Tetragonal Al2Co from first principles

Al2Co was derived from Al2Cu (Immm; itself made from Al by substitution) by replacing Cu by Co.

VASP relaxed the cell in PBE, with PBE PAW potentials (Al, Co), a 500 eV cutoff, Gaussian smearing of 0.1 eV. A copy was also relaxed with the machine-learned potential MACE-MPA-0.

Computing times, on virtual CPUs of a shared server
Method | k-points | One run
PBE (VASP) | 13×13×13 | 52 s on 1 CPU
r2SCAN (VASP) | 13×13×13 | 4.2 min on 2 CPUs
MACE-MPA-0 | n/a | under 1 s on 1 CPU
One run is the wall time to compute the 3-atom cell from scratch, at fixed geometry with those k-points, plus any analysis of its bands, orbitals and charges, which differs between methods.

The cell's proportions changed by 36% as it relaxed. The properties listed below are for a state with no moment on Co. The plasma energy is the unscreened one, from the bands' slopes on the Fermi surface, which was sampled on a fine grid of its own, and not on the k-mesh. It is not the plasmon's energy, which is shifted by transitions between bands. Among metals that have been measured, Drude fits to optical data mostly come within 10% of such values for simple and noble metals. They are up to about 40% lower for transition metals and their compounds, and lower still for strongly correlated ones. The mean over directions is a root mean square. The product ρλ of resistivity and mean free path follows from the Fermi surface alone, which was sampled on a fine grid of its own, and not on the k-mesh. It assumes one mean free path λ for all electrons, and gives neither ρ nor λ by itself. The smaller it is, the less resistivity a thin film's or wire's surfaces add. As a guide to real films it is rough: among metals that have been measured, fits to resistivity against thickness match it for some, and are larger for most, at times tenfold. The mean over directions is a harmonic one, and can be far from the value in any one direction: here the values in the basal plane and along c differ by a factor of up to 1.6.

Property | PBE | MACE-MPA-0
Formation energy (eV/atom) | −0.423 | −0.415
Volume per atom (Å³) | 12.89 | 12.60
Drude plasma energy (mean over directions), in eV | 3.47 | n/a
Resistivity times mean free path, ρλ (mean over directions), in 10⁻¹⁶ Ω m² | 14.99 | n/a

It has no band gap in PBE, and the states at the Fermi level are mainly Co d. The force field EAM has no result, as it relaxes the crystal to another structure.

At 0 K, PBE finds no imaginary vibration at the zone centre.

data_Al2Co
_symmetry_space_group_name_H-M 'I4/mmm'
_symmetry_Int_Tables_number 139
_cell_length_a 3.044
_cell_length_b 3.044
_cell_length_c 8.348
_cell_angle_alpha 90
_cell_angle_beta 90
_cell_angle_gamma 90
loop_
_atom_site_label
_atom_site_fract_x
_atom_site_fract_y
_atom_site_fract_z
Al1 0 0 0.3463
Co1 0 0 0